Ba2AsNbO6 (P4/mmm)

This crystal was built from Ba2SbNbO6 (P4/mmm; itself made from SrTiO3 by substitution) by replacing Sb by As.

We optimised the atoms and lattice with plane-wave PBE in VASP, keeping the symmetry. For comparison we relaxed it with the machine-learned potential MACE-MPA-0.

Computing times, on virtual CPUs of a shared server
Method | k-points | One run
PBE (VASP) | 7×7×4 | 2.2 min on 1 CPU
MACE-MPA-0 | n/a | under 1 s on 1 CPU
One run is the wall time to compute the 10-atom cell from scratch, at fixed geometry with those k-points, plus any analysis of its bands, orbitals and charges, which differs between methods.

A machine-learned potential finds that this structure, once disturbed, distorts and gains at least 78 meV per atom. The density of states is a broadened average over interpolated bands, and can be 20% or more from the value at the Fermi level itself.

The crystal is tetragonal (P4/mmm). Its primitive cell in POSCAR format:
Ba2AsNbO6
1.0
4.1358 0 0
0 4.1358 0
0 0 8.4824
O Nb As Ba
6 1 1 2
Direct
0 0.5 0
0.5 0 0
0.5 0.5 0.731
0 0.5 0.5
0.5 0 0.5
0.5 0.5 0.269
0.5 0.5 0.5
0.5 0.5 0
0 0 0.7646
0 0 0.2354

Formation energy (eV/atom): PBE gives −2.410, MACE-MPA-0 gives −2.514
Volume per atom (Å³): PBE gives 14.51, MACE-MPA-0 gives 14.69
Bulk modulus (GPa): MACE-MPA-0 gives 115
Density of states at E_F (states/eV per atom): PBE gives 0.06

It has no band gap in PBE, and the states at the Fermi level are mainly Nb d and O p.

At 0 K, MACE-MPA-0 finds it unstable, with imaginary vibration at the zone centre (down to 410i cm⁻¹).